Relaxed structures: HI

In HI, every H atom was replaced by Li or Au. Each began in the structure of HI, and the atoms and the lattice relaxed within its symmetry.

HI (Pnma), relaxed in HSE06+D3 (VASP):
{"group": "Pnma", "cell": {"a": 6.028, "b": 7.165, "c": 5.975}, "sites": [["H", "4c", 0.0577, 0.25, 0.178], ["I", "4c", 0.2447, 0.25, 0.9816]]}

HI (Pnma), relaxed in rev-vdW-DF2 (Quantum ESPRESSO):
{"group": "Pnma", "cell": {"a": 5.777, "b": 6.7, "c": 5.721}, "sites": [["H", "4c", 0.0477, 0.25, 0.195], ["I", "4c", 0.2465, 0.25, 0.9813]]}

HI (Pnma), relaxed in r2SCAN+D3(BJ) (VASP):
{"group": "Pnma", "cell": {"a": 5.863, "b": 6.675, "c": 5.827}, "sites": [["H", "4c", 0.0537, 0.25, 0.1869], ["I", "4c", 0.2455, 0.25, 0.9819]]}

HI (Pnma), relaxed in PBEsol+D3(BJ) (GPAW):
{"group": "Pnma", "cell": {"a": 5.471, "b": 6.318, "c": 5.435}, "sites": [["H", "4c", 0.0286, 0.25, 0.2205], ["I", "4c", 0.247, 0.25, 0.9887]]}

HI (Pnma), relaxed in LDA (VASP):
{"group": "Pnma", "cell": {"a": 5.495, "b": 6.363, "c": 5.461}, "sites": [["H", "4c", 0.0308, 0.25, 0.2177], ["I", "4c", 0.2466, 0.25, 0.9887]]}

HI (Pnma), relaxed in BEEF-vdW (VASP):
{"group": "Pnma", "cell": {"a": 6.318, "b": 7.371, "c": 6.331}, "sites": [["H", "4c", 0.068, 0.25, 0.1666], ["I", "4c", 0.2478, 0.25, 0.9811]]}

AuI (Cmcm), relaxed in HSE06+D3 (VASP):
{"group": "Cmcm", "cell": {"a": 7.19, "b": 6.859, "c": 5.92}, "sites": [["Au", "4a", 0, 0, 0], ["I", "4c", 0, 0.3101, 0.25]]}

AuI (Cmcm), relaxed in r2SCAN+D3(BJ) (VASP) (doubtful: it relaxed to a cell whose proportions differ from the given one's by over 8%):
{"group": "Cmcm", "cell": {"a": 6.746, "b": 7.064, "c": 5.685}, "sites": [["Au", "4a", 0, 0, 0], ["I", "4c", 0, 0.3111, 0.25]]}

AuI (Cmcm), relaxed in BEEF-vdW (VASP) (doubtful: it relaxed to a cell whose proportions differ from the given one's by over 8%):
{"group": "Cmcm", "cell": {"a": 7.95, "b": 7.418, "c": 6.037}, "sites": [["Au", "4a", 0, 0, 0], ["I", "4c", 0, 0.2927, 0.25]]}
